Relaxed structures: Ca2AgCu4Ga3

In Ca2AgCu4Ga3, one Ga atom in 9 (5-fold site) was replaced by Al or Cd. All runs used one cell of 30 atoms, in which the atoms and the lattice relaxed.

Ca2AgCu4Ga3 (C222), relaxed in r2SCAN:
{"group": "C222", "cell": {"a": 5.84, "b": 5.854, "c": 10.416}, "sites": [["Ag", "2c", 0, 0.5, 0.5], ["Ca", "4k", 0.25, 0.25, 0.7566], ["Cu", "2a", 0, 0, 0], ["Cu", "2b", 0, 0.5, 0], ["Cu", "4k", 0.25, 0.25, 0.3547], ["Ga", "2d", 0, 0, 0.5], ["Ga", "4k", 0.25, 0.25, 0.1234]]}

Ca2AgCu4Ga3 (C222), relaxed in PBEsol:
{"group": "C222", "cell": {"a": 5.759, "b": 5.763, "c": 10.487}, "sites": [["Ag", "2c", 0, 0.5, 0.5], ["Ca", "4k", 0.25, 0.25, 0.7555], ["Cu", "2a", 0, 0, 0], ["Cu", "2b", 0, 0.5, 0], ["Cu", "4k", 0.25, 0.25, 0.3537], ["Ga", "2d", 0, 0, 0.5], ["Ga", "4k", 0.25, 0.25, 0.1258]]}

Ca2AgCu4Ga3 (C222), relaxed in r2SCAN+SOC:
{"group": "C222", "cell": {"a": 5.831, "b": 5.842, "c": 10.444}, "sites": [["Ag", "2c", 0, 0.5, 0.5], ["Ca", "4k", 0.25, 0.25, 0.7562], ["Cu", "2a", 0, 0, 0], ["Cu", "2b", 0, 0.5, 0], ["Cu", "4k", 0.25, 0.25, 0.3546], ["Ga", "2d", 0, 0, 0.5], ["Ga", "4k", 0.25, 0.25, 0.1239]]}

Al substituting for Ga (5-fold site) in Ca2AgCu4Ga3 (C222), 1 in 9, relaxed in r2SCAN:
30
Lattice="4.1141 4.1184 0 -8.3418 4.2319 0 0 0 10.3387" pbc="T T T"
Cu -2.278 2.24 0.008
Cu -0.187 4.346 0.006
Cu -6.102 6.148 0.008
Cu -4.079 8.161 0.006
Ga 2.038 4.137 1.043
Ga -6.198 4.156 1.37
Ga -2.182 4.232 1.37
Ca -0.019 2.078 2.418
Ca -0.047 6.226 2.597
Ca -4.218 6.281 2.597
Cu 2.038 4.137 3.499
Cu -2.079 4.123 3.756
Cu -6.301 4.265 3.756
Ga -0.055 0.059 5.168
Ag -1.969 1.996 5.172
Ag 1.931 2.16 5.172
Ga 0.017 4.097 5.168
Ga -4.19 4.194 5.161
Ag -2.133 6.253 5.159
Cu -0.002 6.202 6.557
Cu -4.264 6.305 6.557
Cu -0.019 2.078 6.891
Ca -6.279 4.223 7.744
Ca -2.101 4.165 7.744
Ca 2.038 4.137 7.912
Ga -4.236 2.193 8.937
Ga -4.144 6.195 8.937
Al -0.019 2.078 9.368
Cu -4.19 4.194 10.33
Cu -2.133 6.253 10.332

Al substituting for Ga (5-fold site) in Ca2AgCu4Ga3 (C222), 1 in 9, relaxed in PBEsol:
30
Lattice="4.0513 4.0582 0 -8.2323 4.1879 0 0 0 10.3928" pbc="T T T"
Cu -2.266 2.233 0.011
Cu -0.208 4.303 0.007
Cu -6.01 6.056 0.011
Cu -4.016 8.045 0.007
Ga 2.004 4.08 1.05
Ga -6.109 4.098 1.41
Ga -2.167 4.191 1.41
Ca -0.022 2.051 2.426
Ca -0.051 6.137 2.628
Ca -4.174 6.21 2.628
Cu 2.004 4.08 3.496
Cu -2.057 4.066 3.773
Cu -6.219 4.224 3.773
Ga -0.05 0.052 5.196
Ag -1.934 1.962 5.197
Ag 1.89 2.14 5.197
Ga 0.007 4.05 5.196
Ga -4.138 4.145 5.189
Ag -2.112 6.174 5.187
Cu -4.054 2.063 6.597
Cu -4.222 6.227 6.597
Cu -0.022 2.051 6.941
Ca -2.074 4.11 7.767
Ca -6.202 4.179 7.767
Ca 2.004 4.08 7.955
Ga -4.186 2.174 8.954
Ga -4.089 6.116 8.954
Al -0.022 2.051 9.41
Cu -4.138 4.145 10.382
Cu -2.112 6.174 10.385

Al substituting for Ga (5-fold site) in Ca2AgCu4Ga3 (C222), 1 in 9, relaxed in HSE06:
30
Lattice="4.1548 4.165 0 -8.4562 4.3116 0 0 0 10.4399" pbc="T T T"
Cu -2.313 2.294 0.007
Cu -0.223 4.411 0
Cu -6.192 6.232 0.007
Cu -4.127 8.279 0
Ga 2.053 4.189 0.986
Ga -6.271 4.223 1.383
Ga -2.234 4.302 1.383
Ca -0.024 2.107 2.429
Ca -0.066 6.312 2.617
Ca -4.284 6.378 2.617
Cu 2.053 4.189 3.475
Cu -2.109 4.177 3.791
Cu -6.396 4.348 3.791
Ga -0.064 0.065 5.219
Ag -1.978 2.008 5.22
Ag 1.929 2.206 5.22
Ga 0.015 4.149 5.219
Ga -4.253 4.263 5.216
Ag -2.175 6.345 5.214
Cu -0.005 6.279 6.629
Cu -4.345 6.412 6.629
Cu -0.024 2.107 7.009
Ca -2.137 4.23 7.825
Ca -6.368 4.295 7.825
Ca 2.053 4.189 8.01
Ga -4.296 2.245 9.031
Ga -4.209 6.28 9.031
Al -0.024 2.107 9.51
Cu -4.253 4.263 10.429
Cu -2.175 6.345 10.435

Cd substituting for Ga (5-fold site) in Ca2AgCu4Ga3 (C222), 1 in 9, relaxed in r2SCAN:
30
Lattice="4.1328 4.1316 0 -8.366 4.232 0 0 0 10.4237" pbc="T T T"
Cu -2.468 2.219 0.081
Cu -0.158 4.538 0.085
Cu -5.931 6.178 0.081
Cu -4.108 7.991 0.085
Ga 2.05 4.148 1.093
Ga -6.223 4.165 1.375
Ga -2.176 4.232 1.375
Ca -0.017 2.083 2.451
Ca -4.184 2.117 2.66
Ca -4.215 6.28 2.66
Cu 2.05 4.148 3.543
Cu -2.082 4.138 3.78
Cu -6.317 4.259 3.78
Ga -0.055 0.065 5.2
Ag -1.991 2.006 5.194
Ag 1.958 2.16 5.194
Ga 0.022 4.1 5.2
Ga -4.2 4.199 5.192
Ag -2.133 6.264 5.195
Cu 0.003 6.21 6.576
Cu -4.269 6.319 6.576
Cu -0.017 2.083 6.858
Ca -6.309 4.24 7.781
Ca -2.09 4.157 7.781
Ca 2.05 4.148 7.971
Ga -4.291 2.235 8.933
Ga -4.109 6.162 8.933
Cd -0.017 2.083 9.501
Cu -4.2 4.199 10.4
Cu -2.133 6.264 10.399

Cd substituting for Ga (5-fold site) in Ca2AgCu4Ga3 (C222), 1 in 9, relaxed in PBEsol:
30
Lattice="4.0739 4.0733 0 -8.2819 4.2074 0 0 0 10.4302" pbc="T T T"
Cu -2.442 2.221 0.076
Cu -0.189 4.482 0.079
Cu -5.884 6.105 0.076
Cu -4.064 7.916 0.079
Ga 2.015 4.096 1.076
Ga -6.149 4.12 1.407
Ga -2.177 4.205 1.407
Ca -0.022 2.059 2.441
Ca -4.191 6.229 2.671
Ca -0.062 6.17 2.671
Cu 2.015 4.096 3.513
Cu -2.069 4.091 3.784
Cu -6.258 4.234 3.784
Ga -0.055 0.063 5.201
Ag -1.964 1.973 5.194
Ag 1.919 2.145 5.194
Ga 0.011 4.055 5.201
Ga -4.163 4.163 5.201
Ag -2.126 6.199 5.204
Cu -0.006 6.137 6.589
Cu -4.247 6.262 6.589
Cu -0.022 2.059 6.88
Ca -2.071 4.11 7.775
Ca -6.255 4.216 7.775
Ca 2.015 4.096 7.982
Ga -4.254 2.227 8.927
Ga -4.072 6.098 8.927
Cd -0.022 2.059 9.498
Cu -4.163 4.163 10.412
Cu -2.126 6.199 10.41

Cd substituting for Ga (5-fold site) in Ca2AgCu4Ga3 (C222), 1 in 9, relaxed in r2SCAN+SOC:
30
Lattice="4.1269 4.1318 0 -8.3554 4.2335 0 0 0 10.4299" pbc="T T T"
Cu -2.464 2.221 0.083
Cu -0.161 4.536 0.082
Cu -5.925 6.178 0.083
Cu -4.102 7.995 0.082
Ga 2.047 4.149 1.09
Ga -6.213 4.165 1.377
Ga -2.176 4.234 1.377
Ca -0.017 2.083 2.451
Ca -4.178 2.117 2.661
Ca -4.211 6.282 2.661
Cu 2.047 4.149 3.543
Cu -2.078 4.138 3.783
Cu -6.311 4.261 3.783
Ga -0.057 0.064 5.205
Ag -1.989 2.005 5.195
Ag 1.956 2.16 5.195
Ga 0.024 4.102 5.205
Ga -4.195 4.2 5.198
Ag -2.131 6.266 5.196
Cu 0.002 6.211 6.582
Cu -4.264 6.32 6.582
Cu -0.017 2.083 6.861
Ca -6.302 4.241 7.785
Ca -2.088 4.158 7.785
Ca 2.047 4.149 7.977
Ga -4.284 2.236 8.939
Ga -4.105 6.163 8.939
Cd -0.017 2.083 9.504
Cu -4.195 4.2 10.405
Cu -2.131 6.266 10.408

Cd substituting for Ga (5-fold site) in Ca2AgCu4Ga3 (C222), 1 in 9, relaxed in HSE06:
30
Lattice="4.1683 4.1663 0 -8.4651 4.2948 0 0 0 10.5831" pbc="T T T"
Cu -2.503 2.262 0.082
Cu -0.187 4.593 0.086
Cu -6.005 6.242 0.082
Cu -4.153 8.078 0.086
Ga 2.063 4.188 1.066
Ga -6.286 4.215 1.405
Ga -2.222 4.289 1.405
Ca -0.021 2.105 2.486
Ca -0.067 6.313 2.7
Ca -4.272 6.357 2.7
Cu 2.063 4.188 3.549
Cu -2.109 4.179 3.836
Cu -6.399 4.325 3.836
Ga -0.061 0.07 5.279
Ag -2.002 2.012 5.272
Ag 1.959 2.197 5.272
Ga 0.018 4.139 5.279
Ga -4.254 4.252 5.272
Ag -2.17 6.335 5.28
Cu 0 6.269 6.685
Cu -4.339 6.401 6.685
Cu -0.021 2.105 7
Ca -2.12 4.208 7.895
Ca -6.388 4.296 7.895
Ca 2.063 4.188 8.107
Ga -4.342 2.278 9.067
Ga -4.166 6.226 9.067
Cd -0.021 2.105 9.674
Cu -4.254 4.252 10.56
Cu -2.17 6.335 10.557
